Relaxed structures: Ba4SrGaAl5

In Ba4SrGaAl5, one Ga atom in 4 was replaced by Zn or In. All runs used one cell of 44 atoms, in which the atoms and the lattice relaxed.

Ba4SrGaAl5 (P-6m2), relaxed in HSE03:
{"group": "P-6m2", "cell": {"a": 6.039, "c": 10.994}, "sites": [["Al", "2h", "1/3", "2/3", 0.321], ["Al", "3k", 0.5117, 0.0235, 0.5], ["Ba", "2g", 0, 0, 0.3247], ["Ba", "2i", "2/3", "1/3", 0.1996], ["Ga", "1a", 0, 0, 0], ["Sr", "1c", "1/3", "2/3", 0]]}

Ba4SrGaAl5 (P-6m2), relaxed in HSE06:
{"group": "P-6m2", "cell": {"a": 6.038, "c": 10.99}, "sites": [["Al", "2h", "1/3", "2/3", 0.3215], ["Al", "3k", 0.5118, 0.0237, 0.5], ["Ba", "2g", 0, 0, 0.3247], ["Ba", "2i", "2/3", "1/3", 0.1995], ["Ga", "1a", 0, 0, 0], ["Sr", "1c", "1/3", "2/3", 0]]}

Zn substituting for Ga in Ba4SrGaAl5 (P-6m2), 1 in 4, relaxed in r2SCAN:
{"group": "P-6m2", "cell": {"a": 12.053, "c": 11.003}, "sites": [["Al", "2h", "1/3", "2/3", 0.3217], ["Al", "3k", 0.1545, 0.5773, 0.5], ["Al", "3k", 0.1565, 0.0782, 0.5], ["Al", "6m", 0.4232, 0.0793, 0.5], ["Al", "6n", 0.3345, 0.1673, 0.32], ["Ba", "2g", 0, 0, 0.201], ["Ba", "2i", "2/3", "1/3", 0.3199], ["Ba", "6n", 0.007, 0.5035, 0.1996], ["Ba", "6n", 0.1666, 0.3331, 0.3234], ["Ga", "3j", 0.1675, 0.3351, 0], ["Sr", "1c", "1/3", "2/3", 0], ["Sr", "3j", 0.3227, 0.1614, 0], ["Zn", "1e", "2/3", "1/3", 0]]}

Zn substituting for Ga in Ba4SrGaAl5 (P-6m2), 1 in 4, relaxed in PBEsol:
{"group": "P-6m2", "cell": {"a": 11.848, "c": 10.851}, "sites": [["Al", "2h", "1/3", "2/3", 0.3151], ["Al", "3k", 0.1565, 0.5782, 0.5], ["Al", "3k", 0.1576, 0.0788, 0.5], ["Al", "6m", 0.4219, 0.0794, 0.5], ["Al", "6n", 0.3341, 0.167, 0.314], ["Ba", "2g", 0, 0, 0.201], ["Ba", "2i", "2/3", "1/3", 0.3218], ["Ba", "6n", 0.0054, 0.5027, 0.2009], ["Ba", "6n", 0.1666, 0.3332, 0.3237], ["Ga", "3j", 0.1672, 0.3344, 0], ["Sr", "1c", "1/3", "2/3", 0], ["Sr", "3j", 0.325, 0.1625, 0], ["Zn", "1e", "2/3", "1/3", 0]]}

Zn substituting for Ga in Ba4SrGaAl5 (P-6m2), 1 in 4, relaxed in HSE03:
{"group": "P-6m2", "cell": {"a": 12.085, "c": 11.009}, "sites": [["Al", "2h", "1/3", "2/3", 0.3209], ["Al", "3k", 0.1547, 0.5774, 0.5], ["Al", "3k", 0.156, 0.078, 0.5], ["Al", "6m", 0.4228, 0.0783, 0.5], ["Al", "6n", 0.3347, 0.1674, 0.3197], ["Ba", "2g", 0, 0, 0.2013], ["Ba", "2i", "2/3", "1/3", 0.3245], ["Ba", "6n", 0.007, 0.5035, 0.2003], ["Ba", "6n", 0.1665, 0.3331, 0.3255], ["Ga", "3j", 0.1672, 0.3344, 0], ["Sr", "1c", "1/3", "2/3", 0], ["Sr", "3j", 0.3213, 0.1607, 0], ["Zn", "1e", "2/3", "1/3", 0]]}

Zn substituting for Ga in Ba4SrGaAl5 (P-6m2), 1 in 4, relaxed in HSE06:
{"group": "P-6m2", "cell": {"a": 12.081, "c": 11.005}, "sites": [["Al", "2g", 0, 0, 0.3212], ["Al", "3k", 0.0893, 0.1786, 0.5], ["Al", "3k", 0.5886, 0.1772, 0.5], ["Al", "6m", 0.0897, 0.4118, 0.5], ["Al", "6n", 0.0016, 0.5008, 0.32], ["Ba", "2h", "1/3", "2/3", 0.3241], ["Ba", "2i", "2/3", "1/3", 0.2012], ["Ba", "6n", 0.1628, 0.3256, 0.2002], ["Ba", "6n", 0.3336, 0.1668, 0.3255], ["Ga", "3j", 0.3322, 0.1661, 0], ["Sr", "1a", 0, 0, 0], ["Sr", "3j", 0.5066, 0.0132, 0], ["Zn", "1c", "1/3", "2/3", 0]]}

In substituting for Ga in Ba4SrGaAl5 (P-6m2), 1 in 4, relaxed in r2SCAN:
{"group": "P-6m2", "cell": {"a": 12.074, "c": 11.016}, "sites": [["Al", "2h", "1/3", "2/3", 0.3211], ["Al", "3k", 0.1548, 0.0774, 0.5], ["Al", "3k", 0.156, 0.578, 0.5], ["Al", "6m", 0.4215, 0.0761, 0.5], ["Al", "6n", 0.3333, 0.1666, 0.3224], ["Ba", "2g", 0, 0, 0.2014], ["Ba", "2i", "2/3", "1/3", 0.328], ["Ba", "6n", 0.1668, 0.3336, 0.3225], ["Ba", "6n", 0.5006, 0.0011, 0.1979], ["Ga", "3j", 0.167, 0.3341, 0], ["In", "1e", "2/3", "1/3", 0], ["Sr", "1c", "1/3", "2/3", 0], ["Sr", "3j", 0.325, 0.1625, 0]]}

In substituting for Ga in Ba4SrGaAl5 (P-6m2), 1 in 4, relaxed in PBEsol:
{"group": "P-6m2", "cell": {"a": 11.861, "c": 10.865}, "sites": [["Al", "2g", 0, 0, 0.3146], ["Al", "3k", 0.0879, 0.1757, 0.5], ["Al", "3k", 0.5882, 0.1764, 0.5], ["Al", "6m", 0.0872, 0.4107, 0.5], ["Al", "6n", 0, 0.5, 0.3152], ["Ba", "2h", "1/3", "2/3", 0.3283], ["Ba", "2i", "2/3", "1/3", 0.2025], ["Ba", "6n", 0.1672, 0.3343, 0.1993], ["Ba", "6n", 0.3331, 0.1666, 0.3232], ["Ga", "3j", 0.3322, 0.1661, 0], ["In", "1c", "1/3", "2/3", 0], ["Sr", "1a", 0, 0, 0], ["Sr", "3j", 0.5042, 0.0084, 0]]}

In substituting for Ga in Ba4SrGaAl5 (P-6m2), 1 in 4, relaxed in HSE03:
{"group": "P-6m2", "cell": {"a": 12.104, "c": 11.007}, "sites": [["Al", "2h", "1/3", "2/3", 0.3208], ["Al", "3k", 0.1545, 0.0772, 0.5], ["Al", "3k", 0.1554, 0.5777, 0.5], ["Al", "6m", 0.4218, 0.0761, 0.5], ["Al", "6n", 0.3333, 0.1666, 0.3218], ["Ba", "2g", 0, 0, 0.2014], ["Ba", "2i", "2/3", "1/3", 0.3296], ["Ba", "6n", 0.1668, 0.3335, 0.3247], ["Ba", "6n", 0.5005, 0.0011, 0.1985], ["Ga", "3j", 0.167, 0.334, 0], ["In", "1e", "2/3", "1/3", 0], ["Sr", "1c", "1/3", "2/3", 0], ["Sr", "3j", 0.3257, 0.1629, 0]]}

In substituting for Ga in Ba4SrGaAl5 (P-6m2), 1 in 4, relaxed in HSE06:
{"group": "P-6m2", "cell": {"a": 12.105, "c": 10.996}, "sites": [["Al", "2h", "1/3", "2/3", 0.3213], ["Al", "3k", 0.1543, 0.0771, 0.5], ["Al", "3k", 0.1553, 0.5776, 0.5], ["Al", "6m", 0.4219, 0.076, 0.5], ["Al", "6n", 0.3333, 0.1666, 0.3224], ["Ba", "2g", 0, 0, 0.201], ["Ba", "2i", "2/3", "1/3", 0.3295], ["Ba", "6n", 0.1668, 0.3335, 0.3246], ["Ba", "6n", 0.5005, 0.0011, 0.198], ["Ga", "3j", 0.1669, 0.3339, 0], ["In", "1e", "2/3", "1/3", 0], ["Sr", "1c", "1/3", "2/3", 0], ["Sr", "3j", 0.3258, 0.1629, 0]]}
